Relaxed structures: AlCl3

Biaxial strain was applied to a sheet of AlCl3 in its plane. Positive strain is tensile. Only the atoms relaxed in the strained cells.

A sheet of AlCl3, relaxed in PW91 (GPAW):
8
Lattice="6.0072 -0.0017 0 -3.0021 5.2032 0 0 0 15.6804" pbc="T T F"
Cl 2.59 0.717 6.5
Cl -0.673 2.601 6.5
Cl 2.591 4.484 6.5
Al 4.506 0.866 7.84
Al -1.501 4.336 7.84
Cl 0.414 0.717 9.18
Cl 3.678 2.6 9.18
Cl 0.416 4.485 9.18

A sheet of AlCl3, relaxed in PBEsol (SIESTA):
8
Lattice="5.9468 -0.0017 0 -2.972 5.151 0 0 0 15.6804" pbc="T T F"
Cl 2.548 0.737 6.494
Cl -0.634 2.575 6.494
Cl 2.549 4.412 6.494
Al 4.46 0.857 7.84
Al -1.485 4.292 7.84
Cl 0.426 0.737 9.186
Cl 3.609 2.574 9.186
Cl 0.427 4.412 9.186

A sheet of AlCl3, +1% biaxial strain in its plane, relaxed in PBE (Quantum ESPRESSO):
8
Lattice="6.0902 -0.0017 0 -3.0436 5.2751 0 0 0 15.6804" pbc="T T F"
Cl 2.637 0.707 6.505
Cl -0.705 2.637 6.505
Cl 2.638 4.566 6.505
Al 4.568 0.878 7.84
Al -1.521 4.396 7.84
Cl 0.409 0.707 9.176
Cl 3.752 2.636 9.176
Cl 0.41 4.567 9.176

A sheet of AlCl3, +1% biaxial strain in its plane, relaxed in PBEsol (SIESTA):
8
Lattice="6.006 -0.0017 0 -3.0015 5.2022 0 0 0 15.6804" pbc="T T F"
Cl 2.582 0.729 6.498
Cl -0.658 2.601 6.498
Cl 2.583 4.471 6.498
Al 4.505 0.866 7.84
Al -1.5 4.335 7.84
Cl 0.422 0.73 9.182
Cl 3.662 2.6 9.182
Cl 0.423 4.471 9.182

A sheet of AlCl3, +2% biaxial strain in its plane, relaxed in PBE (Quantum ESPRESSO):
8
Lattice="6.1505 -0.0018 0 -3.0737 5.3274 0 0 0 15.6804" pbc="T T F"
Cl 2.672 0.698 6.508
Cl -0.73 2.663 6.508
Cl 2.673 4.627 6.508
Al 4.613 0.886 7.84
Al -1.536 4.439 7.84
Cl 0.404 0.699 9.173
Cl 3.806 2.662 9.173
Cl 0.405 4.627 9.173

A sheet of AlCl3, +2% biaxial strain in its plane, relaxed in PBEsol (SIESTA):
8
Lattice="6.0655 -0.0017 0 -3.0313 5.2538 0 0 0 15.6804" pbc="T T F"
Cl 2.616 0.721 6.502
Cl -0.682 2.627 6.502
Cl 2.617 4.53 6.502
Al 4.549 0.874 7.84
Al -1.515 4.378 7.84
Cl 0.417 0.722 9.178
Cl 3.716 2.625 9.178
Cl 0.418 4.531 9.178

A sheet of AlCl3, +3% biaxial strain in its plane, relaxed in PBE (Quantum ESPRESSO):
8
Lattice="6.2108 -0.0018 0 -3.1039 5.3796 0 0 0 15.6804" pbc="T T F"
Cl 2.707 0.69 6.51
Cl -0.754 2.69 6.51
Cl 2.708 4.687 6.51
Al 4.658 0.895 7.84
Al -1.551 4.483 7.84
Cl 0.399 0.691 9.17
Cl 3.861 2.688 9.17
Cl 0.4 4.688 9.17

A sheet of AlCl3, +3% biaxial strain in its plane, relaxed in PW91 (GPAW):
8
Lattice="6.1874 -0.0018 0 -3.0922 5.3593 0 0 0 15.6804" pbc="T T F"
Cl 2.694 0.692 6.51
Cl -0.746 2.679 6.51
Cl 2.695 4.665 6.51
Al 4.641 0.892 7.84
Al -1.546 4.466 7.84
Cl 0.4 0.693 9.17
Cl 3.841 2.678 9.17
Cl 0.401 4.665 9.17

A sheet of AlCl3, +3% biaxial strain in its plane, relaxed in r2SCAN (GPAW):
8
Lattice="6.13 -0.0017 0 -3.0635 5.3096 0 0 0 15.6804" pbc="T T F"
Cl 2.66 0.701 6.521
Cl -0.721 2.655 6.521
Cl 2.661 4.606 6.521
Al 4.598 0.883 7.84
Al -1.531 4.424 7.84
Cl 0.406 0.702 9.159
Cl 3.788 2.653 9.159
Cl 0.407 4.607 9.159

A sheet of AlCl3, +3% biaxial strain in its plane, relaxed in PBEsol (SIESTA):
8
Lattice="6.125 -0.0017 0 -3.061 5.3053 0 0 0 15.6804" pbc="T T F"
Cl 2.651 0.713 6.505
Cl -0.707 2.652 6.505
Cl 2.652 4.59 6.505
Al 4.594 0.883 7.84
Al -1.53 4.421 7.84
Cl 0.412 0.713 9.175
Cl 3.771 2.651 9.175
Cl 0.413 4.591 9.175
